Cu2InNiF8 (Cmmm)

This crystal was built from Ag2InNiF8 (P2/m) by replacing Ag by Cu.

rev-vdW-DF2: plane-wave DFT (VASP), gave the structure
HSE06: hybrid DFT (VASP), at the rev-vdW-DF2 geometry

Computing times, on virtual CPUs of a shared Intel Xeon server
Method | k-points | One run
rev-vdW-DF2 (VASP) | 6×5×6 | 4.3 min on 8 CPUs
r2SCAN+rVV10 (VASP) | 6×5×6 | 8.1 min on 8 CPUs
HSE06 (VASP) | 3×3×3 | 6.5 min on 16 CPUs
One run is the wall time to compute the 12-atom cell from scratch, at fixed geometry with those k-points, plus any analysis of its bands, orbitals and charges, which differs between methods.

The spins were started parallel, and another order may lie lower.

The crystal is orthorhombic (Cmmm). Its primitive cell in POSCAR format:
Cu2InNiF8
1.0
4.9076 0 0.0447
0 6.3817 0
-0.3554 0 4.8949
F Ni Cu In
8 1 2 1
Direct
0.1999 0 0.1999
0.8001 0 0.8001
0.186 0.5 0.186
0.814 0.5 0.814
0.3141 0.2436 0.6859
0.6859 0.7564 0.3141
0.6859 0.2436 0.3141
0.3141 0.7564 0.6859
0.5 0 0.5
0 0.2391 0
0 0.7609 0
0.5 0.5 0.5

In has 6 F at 2.11 Å; Cu has 6 F at 2.03 to 2.25 Å; Ni has 6 F at 2.02 to 2.05 Å.

Property | Method and value
Band gap (eV) | rev-vdW-DF2 gives 0.00, HSE06 gives 0.38
Formation energy (eV/atom) | rev-vdW-DF2 gives −1.874
Spin moment per atom (μB) | rev-vdW-DF2 gives 0.25, HSE06 gives 0.25
Volume per atom (Å³) | rev-vdW-DF2 gives 12.78

It has no band gap in rev-vdW-DF2. PBEsol+DMFT in the program w2dynamics has no result, as it moved more charge than its fixed density allows.